Crystal record: Ni8Zn5HgGe2 (Cmmm)

This crystal was derived from Ni4Zn3Ge (I4/mmm) by replacing 16.7% of the Zn by Hg in an ordered pattern.

VASP relaxed the cell in r2SCAN, with PBE PAW potentials (Ni, Zn, Ge_d, Hg), a 500 eV cutoff, Gaussian smearing of 0.1 eV. A copy was also relaxed with PBEsol (VASP) and the machine-learned potential PET-OMat-S.

Computing times, on virtual CPUs of a shared Intel Xeon server
Method | k-points | One run
r2SCAN (VASP) | 6×6×6 | 3.8 min on 16 CPUs
PBEsol (VASP) | 6×6×6 | 3.3 min on 4 CPUs
PET-OMat-S | n/a | under 1 s on 1 CPU
One run is the wall time to compute the 16-atom cell from scratch, at fixed geometry with those k-points, plus any analysis of its bands, orbitals and charges, which differs between methods.

The cell's proportions changed by 40% as it relaxed. The properties listed below are for a state with no moment on Ni. Optical values are for the mean permittivity over polarisations, from direct transitions, broadened by 0.1 eV or more, and lack excitons, local fields and phonons. They have a k-mesh of their own (8×8×8), which can leave them a few per cent off. Free electrons have Gaussian fillings of 0.2 eV here, and an assumed damping of 0.1 eV. In tests on known metals, the reflectance of orange or red light was typically 5 points off, but up to 30 in coloured ones such as copper and gold. In tests on known crystals, the index and extinction at 193 nm were typically 0.1 off, and at times 0.6. The density of states is a broadened average over interpolated bands, and can be 20% or more from the value at the Fermi level itself.

Orthorhombic, Cmmm (No. 65), with a = 6.447 Å, b = 10.889 Å, c = 5.588 Å
Ni 16r (0.266, 0.1253, 0.257)
Hg 2a (0, 0, 0)
Zn 2c (0, 1/2, 1/2), 4j (0, 0.2452, 1/2), 4i (0, 0.2463, 0)
Ge 2d (0, 0, 1/2), 2b (0, 1/2, 0)

Property | r2SCAN | PBEsol | PET-OMat-S
Formation energy (eV/atom) | −0.140 | −0.198 | −0.149
Volume per atom (Å³) | 12.26 | 12.13 | 12.64
Reflectance at 589 nm (%) | 52.5 | 51.1 | n/a
Refractive index at 589 nm | 2.08 | 2.15 | n/a
Extinction coefficient at 193 nm | 2.36 | 2.29 | n/a
Bulk modulus (GPa) | n/a | n/a | 143
Density of states within 0.4 eV of E_F (states/eV per atom) | 0.48 | 0.50 | n/a

It has no band gap in r2SCAN, and the states at the Fermi level are mainly Ni d.

At 0 K, PET-OMat-S finds no imaginary vibration at the zone centre.